Relaxed structures: Fe2IrAl3

Films of Fe2IrAl3 were cut with (110) or (101) faces. Each has the bulk's composition, and bare surfaces. Indices refer to the conventional cell of the ordered crystal (P4/mmm). On the cubic axes of the simpler crystal in which Fe and Ir aren't told apart, (110) is of the type {110} and (101) is of the type {310}. The in-plane lattice was held at the bulk's, and all atoms relaxed.

The (101) surface of Fe2IrAl3 (P4/mmm), 11.0 Å film, spin-polarized, relaxed in PBEsol:
24
Lattice="9.1153 0 0 0 2.9015 0 0 0 23.1291" pbc="T T F"
Fe 5.701 0 6.533
Al 0.874 1.451 6.634
Ir 8.14 0 7.395
Al 3.703 1.451 7.366
Fe 1.887 0 8.242
Al 6.328 1.451 8.429
Fe 4.544 0 9.204
Al 0.111 1.451 9.253
Al 2.76 1.451 10.006
Ir 7.34 0 10.25
Al 5.293 1.451 11.029
Fe 1.09 0 11.169
Fe 3.408 0 11.96
Al 8.32 1.451 12.1
Ir 6.273 0 12.879
Al 1.738 1.451 13.123
Fe 9.069 0 13.925
Al 4.386 1.451 13.876
Al 7.285 1.451 14.7
Fe 2.611 0 14.887
Ir 5.473 0 15.734
Al 0.794 1.451 15.763
Al 3.623 1.451 16.495
Fe 7.911 0 16.596
